Crystal record: CaY2SnO6 (R3)

The starting structure is a calculated one from the Alexandria database (agm004948157).

The geometry is from HSE06 (our DFT code, 420 eV cutoff) under symmetry constraints. Values from r2SCAN (our DFT code) and the machine-learned potential MACE-MPA-0 follow a separate relaxation.

Computing times, on virtual CPUs of a shared AMD EPYC server
Method | k-points | One run
HSE06 (our DFT code) | 3×3×3 | 38 s on 1 CPU
r2SCAN (our DFT code) | 6×6×6 | 63 s on 1 CPU
r2SCAN+rVV10 (our DFT code) | 6×6×6 | 30 s on 1 CPU
LMBJ (VASP) | 6×6×6 | not given
B3PW91 (VASP) | 3×3×3 | not given
G0W0@PBE (VASP) | 4×4×4 | not given
evGW0@r2SCAN (VASP) | 2×2×2 | not given
G0W0+BSE (VASP) | 5×5×5 | not given
MACE-MPA-0 | n/a | under 1 s on 1 CPU
One run is the wall time to compute the 10-atom cell from scratch, at fixed geometry with those k-points, plus any analysis of its bands, orbitals and charges, which differs between methods. Semilocal runs correct the energies, forces and stresses of HSE06 (our DFT code) for a coarse k-mesh, and a single run's time leaves them out. The time of a method with +BSE in its name includes its semilocal bands and screening, but not the run whose gap it borrows.

The HSE06 k-mesh is coarse, which can put its gap about 0.05 eV off.

{"space_group": "R3 (No. 146, hexagonal axes)", "abc_angstrom": [5.664, 5.664, 14.949], "angles": [90, 90, 120], "sites": [["O", "9b", 0.0309, 0.3291, 0.1137], ["O", "9b", 0.3291, 0.3856, 0.2729], ["Ca", "3a", 0, 0, 0.0001], ["Y", "3a", 0, 0, 0.218], ["Y", "3a", 0, 0, 0.7217], ["Sn", "3a", 0, 0, 0.512]]}

Ca has 6 O at 2.26 to 2.46 Å; Y has 6 O at 2.20 to 2.37 Å; Sn has 6 O at 2.06 to 2.12 Å.

At 0 K, HSE06 finds no imaginary vibration at the zone centre.

Property | Method and value
Band gap (eV) | HSE06 gives 5.33, r2SCAN gives 4.26
Formation energy (eV/atom) | HSE06 gives −2.972, r2SCAN gives −3.141, MACE-MPA-0 gives −3.020
Volume per atom (Å³) | HSE06 gives 13.85, r2SCAN gives 13.88, MACE-MPA-0 gives 14.37
Bulk modulus (GPa) | MACE-MPA-0 gives 125
Harmonic-mean electron mass (m_e) | r2SCAN gives 0.487
Shear modulus (GPa) | MACE-MPA-0 gives 57

In HSE06 the gap is indirect. The self-consistent evGW0@r2SCAN in the program VASP gives a band gap of 5.80 eV. LMBJ in the program VASP disagrees on the harmonic-mean electron mass, giving 0.740 m_e. Excitons were added by the Bethe-Salpeter equation (G0W0+BSE, in VASP), on PBEsol bands moved rigidly to the gap of G0W0@PBE. In tests, such excitons' binding energies lay up to 35% above those of published calculations. The ions are held still. In a polar crystal their screening weakens the real binding, at times severalfold if it is well under 1 eV. The equation's k-mesh and limited bands can put its refractive index 5% off, or 10% near the absorption edge. Too narrow a borrowed gap puts the excitons too low by as much, and an index too high. In G0W0+BSE, the lowest direct exciton's binding energy is 0.55 eV, the lowest bright exciton's energy is 4.92 eV and the mean refractive index at 589 nm is 2.05. The binding energy counts from the smallest direct gap, and that exciton is bright.